Computed properties of Au2AgZn (Cmmm)

The starting structure is a calculated one from the Alexandria database (agm003166484).

The geometry is from PBEsol (our DFT code, 420 eV cutoff) under symmetry constraints. Values from the hybrid HSE06 (our DFT code) follow a separate relaxation.

Computing times, on virtual CPUs of a shared AMD EPYC server
Method | k-points | One run
PBEsol (our DFT code) | 8×8×12 | 32 s on 1 CPU
r2SCAN (our DFT code) | 8×8×12 | 45 s on 1 CPU
SCAN+rVV10 (VASP) | 8×8×12 | not given
HSE06 (our DFT code) | 7×7×10 | 42 s on 4 CPUs
HSE03+SOC (our DFT code) | 7×7×10 | 93 s on 12 CPUs
One run is the wall time to compute the 4-atom cell from scratch, at fixed geometry with those k-points, plus any analysis of its bands, orbitals and charges, which differs between methods.

The plasma energy is the unscreened one, from the bands' slopes on the Fermi surface, which was sampled on a fine grid of its own, and not on the k-mesh. It is not the plasmon's energy, which is shifted by transitions between bands. Among metals that have been measured, Drude fits to optical data mostly come within 10% of such values for simple and noble metals. They are up to about 40% lower for transition metals and their compounds, and lower still for strongly correlated ones. The mean over directions is a root mean square. Spin-orbit coupling can matter with Au: in tests on metals with 5d elements, it lowered the plasma energy by 5% typically and 17% at most. The resistivity is only the part that phonons cause in a perfect, ordered crystal, by the Boltzmann equation with harmonic phonons and no thermal expansion. In tests, half of 74 compounds measured 1.1 to 2 times r2SCAN's value, or 1.2 to 2.1 times PBEsol's, in part from their defects. A quarter measured more, carbides often several times as much, and a few about a third less than was computed. Spin-orbit coupling is left out, and can matter with Au: in tests with Ta, W, Re, Ir and Pt, leaving it out put the resistivity 4 to 36% low. The mean over directions is the inverse of the mean conductivity, and is near a polycrystal's value. HSE06 tends to make a metal's bands too wide and its moments too large, so a GGA is often nearer to measurement.

The crystal is orthorhombic (Cmmm). Its primitive cell in POSCAR format:
Au2AgZn
1.0
2.822 -3.8437 0
2.822 3.8437 0
0 0 2.9869
Zn Ag Au
1 1 2
Direct
0.5 0.5 0
0 0 0
0 0.5 0.5
0.5 0 0.5

Property | PBEsol | HSE06
Formation energy (eV/atom) | −0.127 | −0.141
Volume per atom (Å³) | 16.20 | 16.83
Resistivity from phonons at 300 K (mean over directions), in μΩ cm | 10.22 | n/a
Drude plasma energy (mean over directions), in eV | 7.60 | n/a

It has no band gap in PBEsol. It has none in HSE06 or HSE03+SOC either.

At 0 K, PBEsol finds no imaginary vibration in a supercell of 144 atoms, though r2SCAN in our DFT code finds an imaginary vibration in a supercell of 144 atoms, which may only come from too few k-points.